Relaxed structures: SnSSe

In SnSSe, every Sn atom was replaced by Zr, Hf or Pt. Each began in the structure of SnSSe, and the atoms and the lattice relaxed within its symmetry.

SnSSe (Cm), relaxed in rVV10:
{"group": "Cm", "cell": {"a": 11.929, "b": 7.675, "c": 6.641, "beta": 90.25}, "sites": [["S", "2a", 0.125, 0.5, 0.3344], ["S", "2a", 0.3787, 0, 0.668], ["S", "4b", 0.126, 0.2523, 0.8326], ["Se", "2a", 0.139, 0, 0.338], ["Se", "2a", 0.3652, 0.5, 0.6669], ["Se", "4b", 0.3659, 0.2494, 0.1637], ["Sn", "2a", 0.0027, 0.5, 0.9978], ["Sn", "2a", 0.004, 0, 0.9977], ["Sn", "4b", 0.0008, 0.2547, 0.5022]]}

ZrSSe (Cm), relaxed in rVV10:
{"group": "Cm", "cell": {"a": 12.072, "b": 7.522, "c": 6.513, "beta": 90.42}, "sites": [["S", "2a", 0.1206, 0.5, 0.3323], ["S", "2a", 0.3825, 0, 0.6676], ["S", "4b", 0.1216, 0.2499, 0.8349], ["Se", "2a", 0.1356, 0, 0.3387], ["Se", "2a", 0.3673, 0.5, 0.6627], ["Se", "4b", 0.3684, 0.2509, 0.1644], ["Zr", "2a", 0.0044, 0.5, 0.9983], ["Zr", "2a", 0.0057, 0, 0.9966], ["Zr", "4b", 0.002, 0.2547, 0.5026]]}

HfSSe (Cm), relaxed in rVV10:
{"group": "Cm", "cell": {"a": 12.118, "b": 7.46, "c": 6.459, "beta": 90.47}, "sites": [["Hf", "2a", 0.004, 0.5, 0.9982], ["Hf", "2a", 0.0051, 0, 0.9968], ["Hf", "4b", 0.0021, 0.2546, 0.5025], ["S", "2a", 0.1197, 0.5, 0.3328], ["S", "2a", 0.3838, 0, 0.6671], ["S", "4b", 0.1205, 0.25, 0.8351], ["Se", "2a", 0.1347, 0, 0.3385], ["Se", "2a", 0.3686, 0.5, 0.6627], ["Se", "4b", 0.3695, 0.2506, 0.1643]]}

PtSSe (Cm), relaxed in rVV10:
{"group": "Cm", "cell": {"a": 10.246, "b": 7.448, "c": 6.441, "beta": 90.11}, "sites": [["Pt", "2a", 0.0027, 0.5, 0.9962], ["Pt", "2a", 0.003, 0, 0.9961], ["Pt", "4b", 0.0013, 0.256, 0.5038], ["S", "2a", 0.1206, 0.5, 0.3307], ["S", "2a", 0.3813, 0, 0.6704], ["S", "4b", 0.1226, 0.2506, 0.833], ["Se", "2a", 0.1311, 0, 0.3382], ["Se", "2a", 0.3697, 0.5, 0.6637], ["Se", "4b", 0.3719, 0.2498, 0.1655]]}

PtSSe (Cm), held on the lattice of SnSSe, relaxed in rVV10:
{"group": "Cm", "cell": {"a": 11.936, "b": 7.675, "c": 6.64, "beta": 90.27}, "sites": [["Pt", "2a", 0.0019, 0.5, 0.9964], ["Pt", "2a", 0.0019, 0, 0.9966], ["Pt", "4b", 0.0014, 0.2558, 0.5035], ["S", "2a", 0.0999, 0.5, 0.3315], ["S", "2a", 0.4025, 0, 0.6691], ["S", "4b", 0.1012, 0.2505, 0.8339], ["Se", "2a", 0.1097, 0, 0.3376], ["Se", "2a", 0.392, 0.5, 0.6629], ["Se", "4b", 0.3934, 0.2494, 0.1655]]}
